Relaxed structures: Sr2Pd3ZnSi4

In Sr2Pd3ZnSi4, one Si atom in 12 (site 3 of 3) was replaced by Ga or Pb. All runs used one cell of 30 atoms, in which the atoms and the lattice relaxed.

Ga substituting for Si (site 3 of 3) in Sr2Pd3ZnSi4 (C222), 1 in 12, relaxed in r2SCAN:
30
Lattice="4.2762 -4.2695 0 -4.2998 -8.5628 0 0 0 -10.205" pbc="T T T"
Pd 0.046 -8.384 -10.159
Zn -2.035 -6.363 -10.18
Zn 2.13 -6.412 -10.198
Pd -0.008 -4.277 -10.202
Zn 2.02 -2.192 -10.18
Pd -0.062 -0.171 -10.159
Si -2.158 -8.559 -8.947
Si -2.129 -4.278 -8.82
Si 2.114 -4.277 -8.82
Sr -0.02 -10.694 -7.692
Sr 0.007 -6.395 -7.609
Sr -0.023 -2.16 -7.609
Pd -2.158 -8.559 -6.448
Pd 2.102 -8.578 -6.277
Pd 2.159 -4.246 -6.277
Si -2.185 -10.617 -5.119
Si -4.22 -8.584 -5.125
Si -0.096 -8.533 -5.125
Si -2.131 -6.501 -5.119
Si 2.13 -6.412 -5.094
Si -0.008 -4.277 -5.087
Pd -0.02 -10.694 -3.967
Pd -0.012 -6.424 -3.877
Pd -0.004 -2.131 -3.877
Sr 2.102 -8.569 -2.596
Sr 2.158 -4.255 -2.596
Sr -2.158 -8.559 -2.51
Si 0.017 -6.351 -1.392
Si -0.033 -2.204 -1.392
Ga -0.02 -10.694 -1.237

Ga substituting for Si (site 3 of 3) in Sr2Pd3ZnSi4 (C222), 1 in 12, relaxed in PBEsol:
30
Lattice="4.2387 -4.2342 0 -4.2711 -8.5008 0 0 0 -10.114" pbc="T T T"
Pd 0.039 -8.321 -10.067
Zn 2.109 -6.362 -10.111
Zn -2.024 -6.32 -10.087
Zn 2.002 -2.17 -10.087
Pd -0.06 -0.169 -10.067
Si -2.146 -8.495 -8.848
Si -2.111 -4.244 -8.734
Si 2.089 -4.246 -8.734
Sr -0.027 -10.612 -7.631
Sr -0.005 -6.353 -7.538
Sr -0.017 -2.137 -7.538
Pd -2.146 -8.495 -6.37
Pd 2.084 -8.506 -6.246
Pd 2.133 -4.218 -6.246
Si -2.149 -10.563 -5.07
Si -4.217 -8.498 -5.076
Si -0.076 -8.493 -5.076
Si -2.144 -6.428 -5.07
Si 2.109 -6.362 -5.056
Si -0.011 -4.245 -5.048
Pd -0.027 -10.612 -3.874
Pd -0.022 -6.38 -3.851
Pd 0.001 -2.11 -3.851
Sr 2.086 -8.495 -2.57
Sr 2.131 -4.229 -2.57
Sr -2.146 -8.495 -2.497
Si 0.012 -6.305 -1.395
Si -0.033 -2.185 -1.395
Ga -0.027 -10.612 -1.234
Pd -0.011 -4.245 0

Ga substituting for Si (site 3 of 3) in Sr2Pd3ZnSi4 (C222), 1 in 12, relaxed in HSE06:
30
Lattice="4.2775 -4.27 0 -4.3068 -8.5692 0 0 0 -10.2164" pbc="T T T"
Pd 0.06 -8.364 -10.17
Zn 2.129 -6.415 -10.193
Zn -2.019 -6.334 -10.186
Pd -0.01 -4.28 -10.204
Zn 2 -2.226 -10.186
Pd -0.079 -0.196 -10.17
Si -2.163 -8.564 -9.006
Si -2.128 -4.276 -8.793
Si 2.109 -4.283 -8.793
Sr -0.024 -10.699 -7.704
Sr 0.016 -6.388 -7.605
Sr -0.036 -2.172 -7.605
Pd -2.163 -8.564 -6.533
Pd 2.086 -8.597 -6.228
Pd 2.172 -4.232 -6.228
Si -2.221 -10.569 -5.137
Si -4.174 -8.617 -5.144
Si -0.152 -8.512 -5.144
Si -2.106 -6.56 -5.137
Si 2.129 -6.415 -5.089
Si -0.01 -4.28 -5.077
Pd -0.024 -10.699 -4.051
Pd -0.014 -6.43 -3.876
Pd -0.006 -2.129 -3.876
Sr 2.09 -8.581 -2.619
Sr 2.168 -4.249 -2.619
Sr -2.163 -8.564 -2.493
Si 0.023 -6.329 -1.407
Si -0.042 -2.23 -1.407
Ga -0.024 -10.699 -1.216

Pb substituting for Si (site 3 of 3) in Sr2Pd3ZnSi4 (C222), 1 in 12, relaxed in r2SCAN:
30
Lattice="4.327 -4.3272 0 -4.2867 -8.6143 0 0 0 -10.2659" pbc="T T T"
Zn 2.177 -6.477 -10.251
Pd 0.08 -8.281 -10.159
Zn -1.861 -6.38 -10.175
Zn 1.888 -2.247 -10.175
Pd -0.053 -0.347 -10.159
Si -2.13 -8.621 -9.005
Si -2.14 -4.305 -8.858
Si 2.167 -4.323 -8.858
Sr 0.034 -10.785 -7.732
Sr 0.063 -6.415 -7.624
Sr -0.036 -2.213 -7.624
Pd -2.13 -8.621 -6.513
Pd 2.158 -8.657 -6.282
Pd 2.196 -4.298 -6.282
Si -2.219 -10.675 -5.181
Si -4.186 -8.709 -5.175
Si -0.074 -8.533 -5.175
Si -2.041 -6.567 -5.181
Si 2.177 -6.477 -5.11
Si 0.013 -4.314 -5.107
Pd 0.034 -10.785 -4.214
Pd 0.03 -6.46 -3.885
Pd -0.003 -2.168 -3.885
Sr 2.16 -8.649 -2.637
Sr 2.194 -4.306 -2.637
Sr -2.13 -8.621 -2.545
Si 0.086 -6.368 -1.434
Si -0.059 -2.259 -1.434
Pb 0.034 -10.785 -1.22
Pd 0.013 -4.314 -0.002

Pb substituting for Si (site 3 of 3) in Sr2Pd3ZnSi4 (C222), 1 in 12, relaxed in PBEsol:
30
Lattice="4.2899 -4.2938 0 -4.2617 -8.5594 0 0 0 -10.158" pbc="T T T"
Pd 0.08 -8.228 -10.052
Zn 2.154 -6.431 -10.147
Zn -1.85 -6.338 -10.065
Zn 1.869 -2.231 -10.065
Pd -0.061 -0.34 -10.052
Si -2.121 -8.564 -8.897
Si -2.118 -4.271 -8.753
Si 2.137 -4.298 -8.753
Sr 0.023 -10.711 -7.661
Sr 0.044 -6.382 -7.536
Sr -0.026 -2.187 -7.536
Pd -2.121 -8.564 -6.426
Pd 2.137 -8.59 -6.245
Pd 2.171 -4.272 -6.245
Si -2.172 -10.63 -5.127
Si -4.186 -8.615 -5.12
Si -0.057 -8.513 -5.12
Si -2.071 -6.498 -5.127
Si 2.154 -6.431 -5.066
Si 0.009 -4.284 -5.063
Pd 0.023 -10.711 -4.085
Pd 0.014 -6.423 -3.863
Pd 0.004 -2.145 -3.863
Sr 2.141 -8.58 -2.608
Sr 2.168 -4.282 -2.608
Sr -2.121 -8.564 -2.528
Si 0.079 -6.325 -1.436
Si -0.06 -2.244 -1.436
Pb 0.023 -10.711 -1.205
Pd 0.009 -4.284 0

Pb substituting for Si (site 3 of 3) in Sr2Pd3ZnSi4 (C222), 1 in 12, relaxed in HSE06:
30
Lattice="4.3238 -4.3226 0 -4.2909 -8.6123 0 0 0 -10.2789" pbc="T T T"
Pd 0.011 -4.312 -10.276
Pd 0.079 -8.273 -10.178
Zn 2.173 -6.473 -10.248
Zn -1.87 -6.357 -10.189
Zn 1.892 -2.266 -10.189
Pd -0.058 -0.35 -10.178
Si -2.134 -8.618 -9.046
Si 2.177 -8.622 -8.84
Si 2.169 -4.323 -8.84
Sr 0.027 -10.779 -7.743
Sr 0.066 -6.402 -7.627
Sr -0.044 -2.221 -7.627
Pd -2.134 -8.618 -6.565
Pd 2.142 -8.663 -6.246
Pd 2.203 -4.283 -6.246
Si -2.243 -10.636 -5.194
Si -4.159 -8.723 -5.189
Si -0.11 -8.512 -5.189
Si -2.026 -6.6 -5.194
Si 2.173 -6.473 -5.108
Si 0.011 -4.312 -5.103
Pd 0.027 -10.779 -4.279
Pd 0.026 -6.458 -3.888
Pd -0.004 -2.165 -3.888
Sr 2.152 -8.646 -2.652
Sr 2.194 -4.3 -2.652
Sr -2.134 -8.618 -2.541
Si 0.085 -6.354 -1.444
Si -0.063 -2.269 -1.444
Pb 0.027 -10.779 -1.22
